Relaxed structures: SrVP2O8

In SrVP2O8, one O atom in 24 (site 2 of 3) was replaced by N or Se. All runs used one cell of 36 atoms, in which the atoms and the lattice relaxed.

N substituting for O (site 2 of 3) in SrVP2O8 (C2/m), 1 in 24, spin-polarized, relaxed in PBEsol:
36
Lattice="-7.9888 0.0003 -0.012 3.4757 -2.5855 7.3673 -3.9946 7.7524 -0.0074" pbc="T T T"
Sr -3.852 2.578 0.009
O -2.502 0.048 0.699
O -6.422 2.588 0.733
O -2.513 5.122 0.693
P -3.078 -0.002 2.094
P -7.05 2.58 2.106
P -3.095 5.173 2.085
O -7.936 6.46 2.237
O -7.933 1.312 2.281
O -3.971 1.265 2.292
O -7.947 3.838 2.283
O -3.984 3.914 2.304
O -3.949 6.458 2.259
O -2.027 -0.005 3.236
O -2.029 5.182 3.222
O -6.032 2.574 3.28
V -0.236 -0.003 3.692
V -4.253 2.575 3.689
V -8.247 5.178 3.658
O -2.472 2.617 4.073
O -6.467 5.136 4.065
O -6.513 0.002 4.165
O -4.501 -1.248 4.954
O -4.498 1.248 4.981
O -0.572 -1.334 5.077
O -0.58 1.327 5.084
O -4.577 3.873 5.097
O -0.581 3.881 5.083
P -5.407 -0.003 5.314
P -1.457 2.6 5.259
P -5.456 5.155 5.253
O -2.095 2.601 6.625
O -6.098 5.174 6.617
N -5.889 -0.012 6.778
Sr -4.594 -2.399 7.329
Sr -4.583 2.388 7.337

Se substituting for O (site 2 of 3) in SrVP2O8 (C2/m), 1 in 24, spin-polarized, relaxed in PBEsol:
36
Lattice="-8.1868 -0.0095 0.0289 3.5211 -2.584 7.3921 -4.0841 7.7712 0.0186" pbc="T T T"
Sr -8.163 5.445 0.039
Sr -12.155 7.702 0.109
O -6.755 2.4 0.742
O -10.73 5.543 0.8
O -6.563 7.469 0.808
P -3.112 -0.05 2.143
P -3.136 5.247 2.129
O -3.926 1.287 2.159
P -7.27 2.559 2.158
O -3.944 3.915 2.155
O -8.066 3.877 2.324
O -8.175 1.325 2.434
O -4.116 6.423 2.44
O -8.187 6.535 2.413
O -6.099 2.578 3.182
O -2.119 0.008 3.329
O -2.073 5.16 3.263
V -4.307 2.582 3.587
V -0.305 0 3.74
V -8.481 5.172 3.749
O -2.544 2.61 4.091
O -6.659 -0.021 4.159
O -6.686 5.15 4.195
O -4.63 1.251 4.97
O -4.663 3.918 5.029
O -4.696 -1.294 5.126
O -0.648 -1.31 5.108
O -0.618 1.328 5.098
P -5.538 0.018 5.221
O -0.667 3.864 5.166
P -1.534 2.58 5.271
P -5.57 5.152 5.265
O -2.178 2.46 6.642
O -6.096 5.129 6.695
Se 1.965 0.12 7.213
Sr -1.031 0.009 7.306

Se substituting for O (site 2 of 3) in SrVP2O8 (C2/m), 1 in 24, spin-polarized, relaxed in r2SCAN:
36
Lattice="-8.1612 -0.0103 0.0637 3.4787 -2.584 7.4502 -4.0707 7.7814 0.0393" pbc="T T T"
Sr -8.135 5.446 0.081
Sr -12.138 7.686 0.165
O -6.728 2.436 0.818
O -10.704 5.537 0.891
O -6.569 7.487 0.874
P -3.128 -0.048 2.182
O -3.927 1.287 2.205
P -7.261 2.566 2.221
O -3.937 3.923 2.204
P -3.145 5.254 2.175
O -8.05 3.877 2.392
O -8.145 1.331 2.487
O -4.113 6.422 2.481
O -8.178 6.557 2.482
O -6.093 2.583 3.249
O -2.082 5.17 3.305
O -2.122 0.01 3.352
V -4.308 2.591 3.642
V -0.321 0 3.78
V -8.468 5.177 3.823
O -6.657 -0.019 4.236
O -2.556 2.617 4.16
O -6.679 5.16 4.267
O -4.625 1.237 5.029
O -4.672 3.93 5.101
O -4.702 -1.293 5.188
O -0.676 -1.316 5.161
O -0.649 1.333 5.155
O -0.673 3.863 5.209
P -5.526 0.016 5.283
P -1.536 2.59 5.329
P -5.568 5.159 5.338
O -2.177 2.5 6.695
O -6.109 5.132 6.755
Se 1.934 0.121 7.23
Sr -1.061 0.004 7.379
